Relaxed structures: Hf5Si3

In Hf5Si3, one Si atom in 12 was replaced by Co, In or Bi. All runs used one cell of 32 atoms, in which the atoms and the lattice relaxed.

Hf5Si3 (P63/mcm), relaxed in r2SCAN+rVV10:
{"group": "P6_3/mcm", "cell": {"a": 7.843, "c": 5.463}, "sites": [["Hf", "4d", "1/3", "2/3", 0], ["Hf", "6g", 0, 0.2525, 0.75], ["Si", "6g", 0, 0.3908, 0.25]]}

Hf5Si3 (P63/mcm), relaxed in HISS:
{"group": "P6_3/mcm", "cell": {"a": 7.847, "c": 5.487}, "sites": [["Hf", "4d", "1/3", "2/3", 0], ["Hf", "6g", 0, 0.2534, 0.25], ["Si", "6g", 0, 0.391, 0.75]]}

Co substituting for Si in Hf5Si3 (P63/mcm), 1 in 12, relaxed in r2SCAN:
{"group": "Amm2", "cell": {"a": 11.014, "b": 13.543, "c": 7.854}, "sites": [["Co", "2a", 0, 0, 0.6061], ["Hf", "2a", 0, 0, 0.2522], ["Hf", "2b", 0.5, 0, 0.2497], ["Hf", "4c", 0.2481, 0, 0.7476], ["Hf", "4d", 0, 0.1211, 0.8706], ["Hf", "4e", 0.5, 0.1262, 0.8746], ["Hf", "8f", 0.1246, 0.1648, 0.5026], ["Hf", "8f", 0.2528, 0.1242, 0.1262], ["Hf", "8f", 0.3749, 0.1654, 0.4992], ["Si", "2b", 0.5, 0, 0.6104], ["Si", "4c", 0.245, 0, 0.3918], ["Si", "4d", 0, 0.1946, 0.1941], ["Si", "4e", 0.5, 0.1955, 0.1946], ["Si", "8f", 0.2505, 0.1954, 0.8058]]}

Co substituting for Si in Hf5Si3 (P63/mcm), 1 in 12, relaxed in PBEsol:
{"group": "Amm2", "cell": {"a": 10.924, "b": 13.47, "c": 7.808}, "sites": [["Co", "2b", 0.5, 0, 0.6044], ["Hf", "2a", 0, 0, 0.249], ["Hf", "2b", 0.5, 0, 0.2506], ["Hf", "4c", 0.2515, 0, 0.7485], ["Hf", "4d", 0, 0.1259, 0.8749], ["Hf", "4e", 0.5, 0.1207, 0.8716], ["Hf", "8f", 0.1253, 0.1656, 0.4993], ["Hf", "8f", 0.2477, 0.1239, 0.1257], ["Hf", "8f", 0.3755, 0.1643, 0.5028], ["Si", "2a", 0, 0, 0.6092], ["Si", "4c", 0.254, 0, 0.3924], ["Si", "4d", 0, 0.1959, 0.1951], ["Si", "4e", 0.5, 0.1954, 0.1947], ["Si", "8f", 0.2501, 0.1959, 0.8054]]}

Co substituting for Si in Hf5Si3 (P63/mcm), 1 in 12, relaxed in r2SCAN+rVV10:
{"group": "Amm2", "cell": {"a": 10.976, "b": 13.51, "c": 7.836}, "sites": [["Co", "2a", 0, 0, 0.6055], ["Hf", "2a", 0, 0, 0.2515], ["Hf", "2b", 0.5, 0, 0.2494], ["Hf", "4c", 0.2482, 0, 0.748], ["Hf", "4d", 0, 0.121, 0.871], ["Hf", "4e", 0.5, 0.126, 0.8748], ["Hf", "8f", 0.1246, 0.1647, 0.5026], ["Hf", "8f", 0.2526, 0.124, 0.1259], ["Hf", "8f", 0.3749, 0.1654, 0.4992], ["Si", "2b", 0.5, 0, 0.6102], ["Si", "4c", 0.245, 0, 0.392], ["Si", "4d", 0, 0.1948, 0.1943], ["Si", "4e", 0.5, 0.1956, 0.1948], ["Si", "8f", 0.2504, 0.1956, 0.8056]]}

Co substituting for Si in Hf5Si3 (P63/mcm), 1 in 12, relaxed in HSE06:
{"group": "Amm2", "cell": {"a": 11.053, "b": 13.551, "c": 7.864}, "sites": [["Co", "2b", 0.5, 0, 0.6155], ["Hf", "2a", 0, 0, 0.2497], ["Hf", "2b", 0.5, 0, 0.2498], ["Hf", "4c", 0.2513, 0, 0.7481], ["Hf", "4d", 0, 0.1261, 0.8746], ["Hf", "4e", 0.5, 0.1203, 0.8693], ["Hf", "8f", 0.125, 0.1657, 0.4993], ["Hf", "8f", 0.2467, 0.1242, 0.126], ["Hf", "8f", 0.3753, 0.1637, 0.5022], ["Si", "2a", 0, 0, 0.6101], ["Si", "4c", 0.2533, 0, 0.3907], ["Si", "4d", 0, 0.1955, 0.1945], ["Si", "4e", 0.5, 0.1948, 0.1939], ["Si", "8f", 0.2497, 0.1955, 0.8057]]}

Co substituting for Si in Hf5Si3 (P63/mcm), 1 in 12, relaxed in HISS:
{"group": "Amm2", "cell": {"a": 11.038, "b": 13.509, "c": 7.843}, "sites": [["Co", "2a", 0, 0, 0.6168], ["Hf", "2a", 0, 0, 0.2485], ["Hf", "2b", 0.5, 0, 0.2497], ["Hf", "4c", 0.2502, 0, 0.7487], ["Hf", "4d", 0, 0.12, 0.8687], ["Hf", "4e", 0.5, 0.1261, 0.8747], ["Hf", "8f", 0.1248, 0.1634, 0.5021], ["Hf", "8f", 0.2535, 0.1244, 0.126], ["Hf", "8f", 0.3751, 0.1655, 0.4995], ["Si", "2b", 0.5, 0, 0.6101], ["Si", "4c", 0.2469, 0, 0.3905], ["Si", "4d", 0, 0.1947, 0.1939], ["Si", "4e", 0.5, 0.1955, 0.1946], ["Si", "8f", 0.2504, 0.1956, 0.8056]]}

In substituting for Si in Hf5Si3 (P63/mcm), 1 in 12, relaxed in r2SCAN:
{"group": "Amm2", "cell": {"a": 11.02, "b": 13.721, "c": 7.89}, "sites": [["Hf", "2a", 0, 0, 0.2516], ["Hf", "2b", 0.5, 0, 0.2391], ["Hf", "4c", 0.242, 0, 0.7512], ["Hf", "4d", 0, 0.1274, 0.8731], ["Hf", "4e", 0.5, 0.1304, 0.8802], ["Hf", "8f", 0.124, 0.1664, 0.4994], ["Hf", "8f", 0.248, 0.1267, 0.1275], ["Hf", "8f", 0.3726, 0.1714, 0.4978], ["In", "2b", 0.5, 0, 0.6069], ["Si", "2a", 0, 0, 0.6095], ["Si", "4c", 0.253, 0, 0.3919], ["Si", "4d", 0, 0.195, 0.1948], ["Si", "4e", 0.5, 0.1953, 0.1974], ["Si", "8f", 0.2485, 0.1942, 0.8042]]}

In substituting for Si in Hf5Si3 (P63/mcm), 1 in 12, relaxed in PBEsol:
{"group": "Amm2", "cell": {"a": 10.937, "b": 13.642, "c": 7.844}, "sites": [["Hf", "2a", 0, 0, 0.2505], ["Hf", "2b", 0.5, 0, 0.2382], ["Hf", "4c", 0.2421, 0, 0.7521], ["Hf", "4d", 0, 0.1269, 0.8734], ["Hf", "4e", 0.5, 0.13, 0.8807], ["Hf", "8f", 0.1241, 0.1663, 0.4993], ["Hf", "8f", 0.2482, 0.1263, 0.1271], ["Hf", "8f", 0.3727, 0.1713, 0.4979], ["In", "2b", 0.5, 0, 0.6064], ["Si", "2a", 0, 0, 0.6085], ["Si", "4c", 0.2528, 0, 0.3927], ["Si", "4d", 0, 0.1955, 0.1951], ["Si", "4e", 0.5, 0.1957, 0.1979], ["Si", "8f", 0.2485, 0.1946, 0.8038]]}

In substituting for Si in Hf5Si3 (P63/mcm), 1 in 12, relaxed in r2SCAN+rVV10:
{"group": "Amm2", "cell": {"a": 10.983, "b": 13.686, "c": 7.871}, "sites": [["Hf", "2a", 0, 0, 0.2512], ["Hf", "2b", 0.5, 0, 0.2389], ["Hf", "4c", 0.2422, 0, 0.7517], ["Hf", "4d", 0, 0.1271, 0.8733], ["Hf", "4e", 0.5, 0.1301, 0.8804], ["Hf", "8f", 0.124, 0.1664, 0.4994], ["Hf", "8f", 0.2481, 0.1265, 0.1273], ["Hf", "8f", 0.3727, 0.1714, 0.4978], ["In", "2b", 0.5, 0, 0.6066], ["Si", "2a", 0, 0, 0.6092], ["Si", "4c", 0.253, 0, 0.3922], ["Si", "4d", 0, 0.1952, 0.1949], ["Si", "4e", 0.5, 0.1954, 0.1975], ["Si", "8f", 0.2485, 0.1943, 0.8041]]}

In substituting for Si in Hf5Si3 (P63/mcm), 1 in 12, relaxed in HSE06:
{"group": "Amm2", "cell": {"a": 11.049, "b": 13.733, "c": 7.901}, "sites": [["Hf", "2a", 0, 0, 0.2521], ["Hf", "2b", 0.5, 0, 0.2402], ["Hf", "4c", 0.242, 0, 0.7506], ["Hf", "4d", 0, 0.1275, 0.873], ["Hf", "4e", 0.5, 0.1304, 0.8802], ["Hf", "8f", 0.1239, 0.1664, 0.4994], ["Hf", "8f", 0.2479, 0.1268, 0.1276], ["Hf", "8f", 0.3726, 0.1714, 0.4978], ["In", "2b", 0.5, 0, 0.6071], ["Si", "2a", 0, 0, 0.6094], ["Si", "4c", 0.2529, 0, 0.392], ["Si", "4d", 0, 0.1951, 0.195], ["Si", "4e", 0.5, 0.1954, 0.1975], ["Si", "8f", 0.2486, 0.1943, 0.804]]}

In substituting for Si in Hf5Si3 (P63/mcm), 1 in 12, relaxed in HISS:
{"group": "Amm2", "cell": {"a": 11.026, "b": 13.694, "c": 7.88}, "sites": [["Hf", "2a", 0, 0, 0.2521], ["Hf", "2b", 0.5, 0, 0.2405], ["Hf", "4c", 0.2421, 0, 0.7505], ["Hf", "4d", 0, 0.1274, 0.873], ["Hf", "4e", 0.5, 0.1303, 0.8801], ["Hf", "8f", 0.1239, 0.1664, 0.4994], ["Hf", "8f", 0.248, 0.1268, 0.1275], ["Hf", "8f", 0.3726, 0.1714, 0.4978], ["In", "2b", 0.5, 0, 0.607], ["Si", "2a", 0, 0, 0.6092], ["Si", "4c", 0.2528, 0, 0.3921], ["Si", "4d", 0, 0.1953, 0.1951], ["Si", "4e", 0.5, 0.1955, 0.1975], ["Si", "8f", 0.2485, 0.1945, 0.8039]]}

Bi substituting for Si in Hf5Si3 (P63/mcm), 1 in 12, relaxed in r2SCAN:
{"group": "Amm2", "cell": {"a": 11.027, "b": 13.772, "c": 7.892}, "sites": [["Bi", "2b", 0.5, 0, 0.6113], ["Hf", "2a", 0, 0, 0.2511], ["Hf", "2b", 0.5, 0, 0.2362], ["Hf", "4c", 0.2386, 0, 0.7503], ["Hf", "4d", 0, 0.1277, 0.8721], ["Hf", "4e", 0.5, 0.1338, 0.8837], ["Hf", "8f", 0.1243, 0.1667, 0.4993], ["Hf", "8f", 0.2498, 0.1277, 0.1279], ["Hf", "8f", 0.3722, 0.1719, 0.4974], ["Si", "2a", 0, 0, 0.6083], ["Si", "4c", 0.2481, 0, 0.3895], ["Si", "4d", 0, 0.1948, 0.1943], ["Si", "4e", 0.5, 0.1957, 0.1986], ["Si", "8f", 0.2488, 0.1941, 0.8044]]}

Bi substituting for Si in Hf5Si3 (P63/mcm), 1 in 12, relaxed in PBEsol:
{"group": "Amm2", "cell": {"a": 10.943, "b": 13.696, "c": 7.847}, "sites": [["Bi", "2b", 0.5, 0, 0.6101], ["Hf", "2a", 0, 0, 0.25], ["Hf", "2b", 0.5, 0, 0.2351], ["Hf", "4c", 0.2388, 0, 0.7515], ["Hf", "4d", 0, 0.1272, 0.8725], ["Hf", "4e", 0.5, 0.1333, 0.8839], ["Hf", "8f", 0.1242, 0.1666, 0.4994], ["Hf", "8f", 0.2498, 0.1273, 0.1276], ["Hf", "8f", 0.3721, 0.1719, 0.4974], ["Si", "2a", 0, 0, 0.6075], ["Si", "4c", 0.2484, 0, 0.3906], ["Si", "4d", 0, 0.1952, 0.1946], ["Si", "4e", 0.5, 0.1961, 0.1989], ["Si", "8f", 0.2486, 0.1945, 0.804]]}

Bi substituting for Si in Hf5Si3 (P63/mcm), 1 in 12, relaxed in r2SCAN+rVV10:
{"group": "Amm2", "cell": {"a": 10.987, "b": 13.738, "c": 7.872}, "sites": [["Bi", "2b", 0.5, 0, 0.6108], ["Hf", "2a", 0, 0, 0.2505], ["Hf", "2b", 0.5, 0, 0.2358], ["Hf", "4c", 0.239, 0, 0.751], ["Hf", "4d", 0, 0.1274, 0.8723], ["Hf", "4e", 0.5, 0.1335, 0.8837], ["Hf", "8f", 0.1243, 0.1666, 0.4994], ["Hf", "8f", 0.2498, 0.1274, 0.1277], ["Hf", "8f", 0.3722, 0.1718, 0.4974], ["Si", "2a", 0, 0, 0.6081], ["Si", "4c", 0.2482, 0, 0.3898], ["Si", "4d", 0, 0.1949, 0.1944], ["Si", "4e", 0.5, 0.1959, 0.1986], ["Si", "8f", 0.2488, 0.1942, 0.8043]]}

Bi substituting for Si in Hf5Si3 (P63/mcm), 1 in 12, relaxed in HSE06:
{"group": "Amm2", "cell": {"a": 11.055, "b": 13.782, "c": 7.9}, "sites": [["Bi", "2b", 0.5, 0, 0.6108], ["Hf", "2a", 0, 0, 0.2516], ["Hf", "2b", 0.5, 0, 0.2369], ["Hf", "4c", 0.2393, 0, 0.7498], ["Hf", "4d", 0, 0.1279, 0.872], ["Hf", "4e", 0.5, 0.1339, 0.8831], ["Hf", "8f", 0.1244, 0.1667, 0.4995], ["Hf", "8f", 0.2498, 0.1279, 0.1281], ["Hf", "8f", 0.3724, 0.1717, 0.4974], ["Si", "2a", 0, 0, 0.6083], ["Si", "4c", 0.2482, 0, 0.3897], ["Si", "4d", 0, 0.1949, 0.1945], ["Si", "4e", 0.5, 0.1958, 0.1984], ["Si", "8f", 0.2489, 0.1943, 0.8043]]}

Bi substituting for Si in Hf5Si3 (P63/mcm), 1 in 12, relaxed in HISS:
{"group": "Amm2", "cell": {"a": 11.03, "b": 13.741, "c": 7.877}, "sites": [["Bi", "2b", 0.5, 0, 0.6106], ["Hf", "2a", 0, 0, 0.2516], ["Hf", "2b", 0.5, 0, 0.2371], ["Hf", "4c", 0.2396, 0, 0.7498], ["Hf", "4d", 0, 0.1279, 0.872], ["Hf", "4e", 0.5, 0.1337, 0.883], ["Hf", "8f", 0.1245, 0.1667, 0.4995], ["Hf", "8f", 0.2499, 0.1278, 0.128], ["Hf", "8f", 0.3725, 0.1716, 0.4975], ["Si", "2a", 0, 0, 0.6081], ["Si", "4c", 0.248, 0, 0.3899], ["Si", "4d", 0, 0.1951, 0.1946], ["Si", "4e", 0.5, 0.1959, 0.1984], ["Si", "8f", 0.249, 0.1944, 0.8042]]}
